Relaxed structures: Mg2LaAu4Zn

Films of Mg2LaAu4Zn with (10-10) faces were cut to different thicknesses. Each has the bulk's composition, and bare surfaces. Indices refer to the conventional cell of the ordered crystal (R-3m). The in-plane lattice was held at the bulk's, and all atoms relaxed.

Mg2LaAu4Zn (R-3m), relaxed in r2SCAN+D3(BJ):
{"group": "R-3m", "cell": {"a": 4.501, "c": 26.943}, "sites": [["Au", "6c", 0, 0, 0.1317], ["Au", "6c", 0, 0, 0.4001], ["La", "3a", 0, 0, 0], ["Mg", "6c", 0, 0, 0.2355], ["Zn", "3b", 0, 0, 0.5]]}

The (10-10) surface of Mg2LaAu4Zn (R-3m), 3.9 Å film, relaxed in r2SCAN:
24
Lattice="4.5296 0 0 0 27.1727 0 0 0 15.6098" pbc="T T F"
Au 2.265 0.197 6.052
Mg 2.265 2.869 6.268
Zn 2.265 22.462 6.331
Mg 2.265 13.743 6.598
Au 2.265 5.545 6.716
La 2.265 8.706 6.703
Mg 0 25.997 6.706
Au 2.265 20.063 7.525
Au 0 21.766 7.621
Au 2.265 24.78 7.568
Au 0 1.849 7.676
Zn 0 4.529 7.805
La 0 18.115 7.805
Au 0 7.208 7.934
Au 2.265 11.45 8.041
Au 0 14.464 7.989
Au 2.265 16.168 8.085
La 2.265 0.351 8.907
Au 2.265 3.513 8.893
Mg 0 10.234 8.904
Mg 2.265 22.487 9.012
Mg 2.265 6.189 9.342
Zn 2.265 13.768 9.279
Au 2.265 8.86 9.558

The (10-10) surface of Mg2LaAu4Zn (R-3m), 3.9 Å film, relaxed in PBEsol:
24
Lattice="4.5204 0 0 0 26.5939 0 0 0 15.6098" pbc="T T F"
Au 2.26 0.155 6.096
Mg 2.26 2.81 6.218
Zn 2.26 21.964 6.326
Mg 2.26 13.516 6.583
La 2.26 8.526 6.693
Mg 0 25.382 6.741
Au 2.26 5.465 6.766
Au 2.26 19.608 7.517
Au 0 1.761 7.624
Au 0 21.3 7.581
Au 2.26 24.218 7.606
Zn 0 4.432 7.805
La 0 17.729 7.805
Au 0 7.104 7.986
Au 2.26 11.24 8.004
Au 0 14.158 8.029
Au 2.26 15.851 8.093
Au 2.26 3.399 8.844
La 2.26 0.339 8.916
Mg 0 10.077 8.869
Mg 2.26 21.943 9.027
Zn 2.26 13.495 9.284
Mg 2.26 6.055 9.392
Au 2.26 8.71 9.514

The (10-10) surface of Mg2LaAu4Zn (R-3m), 3.9 Å film, relaxed in r2SCAN+D3(BJ):
24
Lattice="4.5017 0 0 0 26.9438 0 0 0 15.6098" pbc="T T F"
Au 2.251 0.205 6.061
Mg 2.251 2.869 6.249
Zn 2.251 22.292 6.31
Mg 2.251 13.629 6.596
Au 2.251 5.515 6.714
La 2.251 8.641 6.683
Mg 0 25.767 6.699
Au 2.251 19.906 7.51
Au 0 1.808 7.63
Au 0 21.631 7.598
Au 2.251 24.573 7.58
Zn 0 4.491 7.805
La 0 17.963 7.805
Au 0 7.173 7.98
Au 2.251 11.353 8.03
Au 0 14.294 8.012
Au 2.251 16.02 8.1
La 2.251 0.34 8.926
Au 2.251 3.467 8.895
Mg 0 10.158 8.911
Mg 2.251 22.296 9.014
Zn 2.251 13.633 9.3
Mg 2.251 6.113 9.36
Au 2.251 8.776 9.548

The (10-10) surface of Mg2LaAu4Zn (R-3m), 5.2 Å film, relaxed in r2SCAN:
32
Lattice="4.5296 0 0 0 27.1727 0 0 0 16.9147" pbc="T T F"
Mg 2.265 3.213 5.707
Au 2.265 24.297 5.857
Zn 0 4.809 6.324
Au 2.265 5.887 6.292
Au 0 2.127 6.688
Zn 2.265 21.837 6.669
La 2.265 8.982 6.872
La 2.265 27.016 7.226
Mg 0 23.791 7.267
Mg 2.265 16.56 7.506
Au 0 21.031 7.58
Au 0 7.217 7.736
Au 2.265 13.736 7.71
Mg 0 12.287 7.909
Au 2.265 19.313 7.852
Au 0 15.322 8.36
Au 2.265 2.793 8.555
Mg 2.265 5.828 9.006
Au 0 25.975 9.063
Au 0 4.379 9.204
Au 2.265 10.898 9.179
Au 2.265 24.257 9.335
Mg 0 1.555 9.409
Mg 2.265 21.497 9.648
La 0 18.272 9.689
La 0 9.133 10.043
Au 2.265 15.988 10.226
Zn 0 23.451 10.246
Au 0 12.228 10.622
Zn 2.265 13.306 10.59
Au 0 20.99 11.058
Mg 0 14.902 11.208

The (10-10) surface of Mg2LaAu4Zn (R-3m), 5.2 Å film, relaxed in PBEsol:
32
Lattice="4.5204 0 0 0 26.5939 0 0 0 16.9147" pbc="T T F"
Mg 2.26 3.34 5.871
Au 2.26 6.077 6.054
Au 2.26 23.898 6.071
Zn 0 4.909 6.35
Zn 2.26 21.373 6.635
Au 0 2.279 6.901
La 2.26 9.248 6.881
Au 0 7.383 7.319
Mg 2.26 16.066 7.331
La 2.26 0.022 7.413
Mg 0 23.304 7.397
Au 0 20.507 7.547
Au 2.26 13.155 7.74
Au 2.26 18.81 7.723
Mg 0 11.838 8.206
Au 0 14.809 8.185
Au 2.26 2.92 8.73
Mg 2.26 5.891 8.709
Au 0 4.575 9.174
Au 0 25.513 9.192
Au 2.26 23.816 9.368
La 0 17.707 9.501
Mg 2.26 21.019 9.518
Mg 0 1.664 9.584
Au 2.26 10.346 9.596
La 0 8.481 10.033
Au 2.26 15.451 10.014
Zn 0 22.95 10.28
Zn 2.26 12.82 10.565
Au 0 20.425 10.844
Au 0 11.653 10.86
Mg 0 14.389 11.043

The (10-10) surface of Mg2LaAu4Zn (R-3m), 5.2 Å film, relaxed in r2SCAN+D3(BJ):
32
Lattice="4.5017 0 0 0 26.9438 0 0 0 16.9147" pbc="T T F"
Mg 2.251 3.2 5.674
Au 2.251 24.109 5.85
Zn 0 4.773 6.309
Au 2.251 5.87 6.267
Au 0 2.12 6.682
Zn 2.251 21.659 6.671
La 2.251 8.979 6.858
La 2.251 26.813 7.219
Mg 0 23.605 7.277
Mg 2.251 16.374 7.501
Au 0 20.851 7.597
Au 0 7.182 7.679
Au 2.251 13.561 7.688
Au 2.251 19.119 7.836
Mg 0 12.121 7.924
Au 0 15.132 8.383
Au 2.251 2.831 8.532
Mg 2.251 5.841 8.991
Au 0 25.787 9.079
Au 0 4.401 9.227
Au 2.251 10.78 9.236
Au 2.251 24.056 9.318
Mg 0 1.588 9.414
Mg 2.251 21.302 9.637
La 0 18.093 9.695
La 0 8.984 10.057
Au 2.251 15.843 10.232
Zn 0 23.248 10.243
Au 0 12.092 10.648
Zn 2.251 13.189 10.606
Au 0 20.797 11.065
Mg 0 14.762 11.241

The (10-10) surface of Mg2LaAu4Zn (R-3m), 6.5 Å film, relaxed in r2SCAN:
40
Lattice="4.5296 0 0 0 27.1727 0 0 0 18.2196" pbc="T T F"
Au 2.265 11.965 5.958
Mg 2.265 1.063 6.111
Au 2.265 5.735 6.483
Mg 2.265 14.638 6.621
La 2.265 8.948 6.668
Au 2.265 25.469 6.674
Au 2.265 19.845 6.859
Zn 0 4.472 7.147
Zn 2.265 22.899 7.18
Mg 0 11.984 7.39
Au 0 1.702 7.589
Au 0 7.199 7.621
Au 0 21.687 7.68
Au 2.265 3.294 8.035
Au 0 14.727 8.051
La 0 18.114 8.081
Mg 0 24.416 8.053
Mg 2.265 6.16 9.017
Au 2.265 10.884 9
La 2.265 0 9.11
Zn 2.265 13.586 9.11
Au 2.265 16.289 9.22
Mg 2.265 21.013 9.203
La 0 9.059 10.139
Mg 0 2.756 10.167
Au 0 12.446 10.169
Au 2.265 23.879 10.185
Au 0 5.485 10.54
Au 0 19.973 10.598
Au 0 25.471 10.631
Mg 0 15.188 10.829
Zn 2.265 4.273 11.04
Zn 0 22.7 11.072
Au 2.265 7.327 11.36
Au 2.265 1.704 11.546
Mg 2.265 12.535 11.598
La 2.265 18.225 11.551
Au 2.265 21.438 11.736
Mg 2.265 26.109 12.108
Au 2.265 15.208 12.262

The (10-10) surface of Mg2LaAu4Zn (R-3m), 6.5 Å film, relaxed in PBEsol:
40
Lattice="4.5204 0 0 0 26.5939 0 0 0 18.2196" pbc="T T F"
Au 2.26 11.729 6.012
Mg 2.26 1.07 6.122
Au 2.26 5.568 6.479
Mg 2.26 14.415 6.628
La 2.26 8.739 6.662
Au 2.26 24.932 6.678
Au 2.26 19.452 6.867
Zn 0 4.349 7.21
Zn 2.26 22.374 7.161
Mg 0 11.678 7.41
Au 0 1.637 7.597
Au 0 7.029 7.589
Au 0 21.157 7.676
Mg 0 23.906 8.041
Au 2.26 3.207 8.134
Au 0 14.43 8.07
La 0 17.757 8.102
Mg 2.26 6.037 8.994
Au 2.26 10.623 8.998
La 2.26 0 9.11
Zn 2.26 13.297 9.11
Au 2.26 15.971 9.222
Mg 2.26 20.557 9.225
La 0 8.837 10.118
Au 0 12.164 10.15
Au 2.26 23.387 10.085
Mg 0 2.688 10.178
Au 0 5.437 10.543
Au 0 19.565 10.63
Au 0 24.957 10.623
Mg 0 14.916 10.81
Zn 0 22.245 11.01
Zn 2.26 4.22 11.059
Au 2.26 7.142 11.352
Au 2.26 1.662 11.542
Mg 2.26 12.179 11.592
La 2.26 17.855 11.557
Au 2.26 21.026 11.741
Mg 2.26 25.524 12.097
Au 2.26 14.865 12.207

The (10-10) surface of Mg2LaAu4Zn (R-3m), 6.5 Å film, relaxed in r2SCAN+D3(BJ):
40
Lattice="4.5017 0 0 0 26.9438 0 0 0 18.2196" pbc="T T F"
Au 2.251 11.88 5.947
Mg 2.251 1.071 6.112
Au 2.251 5.665 6.481
La 2.251 8.868 6.647
Mg 2.251 14.543 6.618
Au 2.251 25.262 6.663
Au 2.251 19.685 6.849
Zn 0 4.418 7.155
Zn 2.251 22.697 7.159
Mg 0 11.881 7.391
Au 0 1.676 7.591
Au 0 7.129 7.625
Au 0 21.489 7.674
Mg 0 24.212 8.048
Au 2.251 3.265 8.094
Au 0 14.608 8.051
La 0 17.957 8.079
Mg 2.251 6.109 9.016
Au 2.251 10.786 8.978
La 2.251 0 9.11
Zn 2.251 13.472 9.11
Au 2.251 16.158 9.241
Mg 2.251 20.835 9.203
La 0 8.986 10.14
Au 2.251 23.679 10.126
Mg 0 2.732 10.171
Au 0 12.336 10.168
Au 0 5.454 10.546
Au 0 19.815 10.595
Au 0 25.268 10.629
Mg 0 15.063 10.829
Zn 2.251 4.247 11.06
Zn 0 22.526 11.064
Au 2.251 7.258 11.371
Au 2.251 1.682 11.556
Mg 2.251 12.401 11.602
La 2.251 18.076 11.572
Au 2.251 21.279 11.738
Mg 2.251 25.873 12.108
Au 2.251 15.064 12.273
